Relaxed structures: Cu2O

Shear strain was applied to Cu2O between [001] and [110]. The strain is the decrease of the right angle between them, in hundredths of a radian. Only the atoms relaxed in the strained cells.

Cu2O (Pn-3m), +2.25% shear strain between [001] and [110], relaxed in PBEsol (Quantum ESPRESSO):
{"group": "C2/m", "cell": {"a": 5.976, "b": 5.976, "c": 4.226, "beta": 91.29}, "sites": [["Cu", "2a", 0, 0, 0], ["Cu", "2b", 0, 0.5, 0], ["Cu", "4f", 0.25, 0.25, 0.5], ["O", "4i", 0.2462, 0.5, 0.7499]]}

Cu2O (Pn-3m), +4.5% shear strain between [001] and [110], relaxed in PBEsol (Quantum ESPRESSO):
{"group": "C2/m", "cell": {"a": 5.977, "b": 5.976, "c": 4.227, "beta": 92.58}, "sites": [["Cu", "2a", 0, 0, 0], ["Cu", "2b", 0, 0.5, 0], ["Cu", "4f", 0.25, 0.25, 0.5], ["O", "4i", 0.2424, 0.5, 0.7496]]}

Cu2O (Pn-3m), +6.75% shear strain between [001] and [110], relaxed in PBEsol (Quantum ESPRESSO):
{"group": "C2/m", "cell": {"a": 5.979, "b": 5.976, "c": 4.228, "beta": 93.87}, "sites": [["Cu", "2a", 0, 0, 0], ["Cu", "2b", 0, 0.5, 0], ["Cu", "4f", 0.25, 0.25, 0.5], ["O", "4i", 0.2387, 0.5, 0.7492]]}
